Tetragonal Ba2VNbO6 from first principles

The starting structure is that of SrVO3 (Pm-3m), with Sr replaced by Ba and half of the V replaced by Nb in one ordered arrangement.

PBEsol: plane-wave DFT (VASP), gave the structure
MACE-MPA-0: machine-learned potential, relaxed for itself

Computing times, on virtual CPUs of a shared server
Method | k-points | One run
PBEsol (VASP) | 7×7×4 | 3.2 min on 2 CPUs
MS2 (VASP) | 7×7×4 | 8.6 min on 4 CPUs
MACE-MPA-0 | n/a | under 1 s on 1 CPU
One run is the wall time to compute the 10-atom cell from scratch, at fixed geometry with those k-points, plus any analysis of its bands, orbitals and charges, which differs between methods.

The density of states is a broadened average over interpolated bands, and can be 20% or more from the value at the Fermi level itself. PBEsol often misses the gap of magnetic compounds like this one. Bulk Ba2VNbO6 was computed with parallel spins. At its relaxed geometry under PBEsol, one antiparallel start ends about 30 meV per magnetic atom higher, and no other order was tried. The k-mesh alone can make changes of about 3% in the density of states, so its trend here is hardly resolved.

The crystal is tetragonal, P4/mmm (No. 123), with a = 4.018 Å, c = 8.028 Å. Its sites are O 2f (0, 1/2, 0), 2h (1/2, 1/2, 0.252), 2e (0, 1/2, 1/2); V 1c (1/2, 1/2, 0); Nb 1d (1/2, 1/2, 1/2); Ba 2g (0, 0, 0.236).

Formation energy (eV/atom): PBEsol gives −2.907
Spin moment per atom (μB): PBEsol gives 0.15
Volume per atom (Å³): PBEsol gives 12.96, MACE-MPA-0 gives 14.03
Bulk modulus (GPa): PBEsol gives 161, MACE-MPA-0 gives 140
Density of states at E_F (states/eV per atom): PBEsol gives 0.29
Shear modulus (GPa): PBEsol gives 108, MACE-MPA-0 gives 74

It has no band gap in PBEsol, and the states at the Fermi level are mainly V d.

At 0 K, MACE-MPA-0 finds it unstable, with imaginary vibration at the zone centre (down to 30i cm⁻¹).